Monoclinic Pd2Au3Cu2Si3 from first principles

Pd2Au3Cu2Si3 was derived from Pd2Au3In2Sn3 (P2/m; itself made from Au3In2 by substitution) by replacing Sn by Si, then replacing In by Cu.

Method
We optimised the atoms and lattice with plane-wave PBEsol in VASP, keeping the symmetry. For comparison we relaxed it with the machine-learned potential PET-OMat-S.

Computing times, on virtual CPUs of a shared server
Method | k-points | One run
PBEsol (VASP) | 6×11×3 | 5 min on 1 CPU
PET-OMat-S | n/a | under 1 s on 1 CPU
One run is the wall time to compute the 10-atom cell from scratch, at fixed geometry with those k-points, plus any analysis of its bands, orbitals and charges, which differs between methods.

A machine-learned potential finds that this structure, once disturbed, distorts and gains at least 7 meV per atom. The density of states is a broadened average over interpolated bands, and can be 20% or more from the value at the Fermi level itself. In a related crystal, the density of states at E_F still moved on a denser k-mesh.

Structure
The crystal is monoclinic (P2/m). Its primitive cell in extended XYZ format, in Å:
10
Lattice="5.8049 0 0.8007 0 2.8228 0 1.1029 0 9.4124" pbc="T T T"
Pd 1.861 0 3.094
Pd 5.047 0 7.119
Cu 3.973 1.411 2.162
Cu 2.935 1.411 8.052
Si 1.86 1.411 1.08
Si 5.047 1.411 9.133
Si 0.551 1.411 4.706
Au 4.638 0 4.25
Au 0 0 0
Au 2.27 0 5.964

Stability
At 0 K, PET-OMat-S finds it unstable, with imaginary vibration in a supercell of 80 atoms (down to 47i cm⁻¹).

Properties
Property | PBEsol | PET-OMat-S
Formation energy (eV/atom) | −0.168 | −0.142
Volume per atom (Å³) | 15.17 | 15.79
Bulk modulus (GPa) | n/a | 128
Density of states at E_F (states/eV per atom) | 0.30 | n/a

It has no band gap in PBEsol.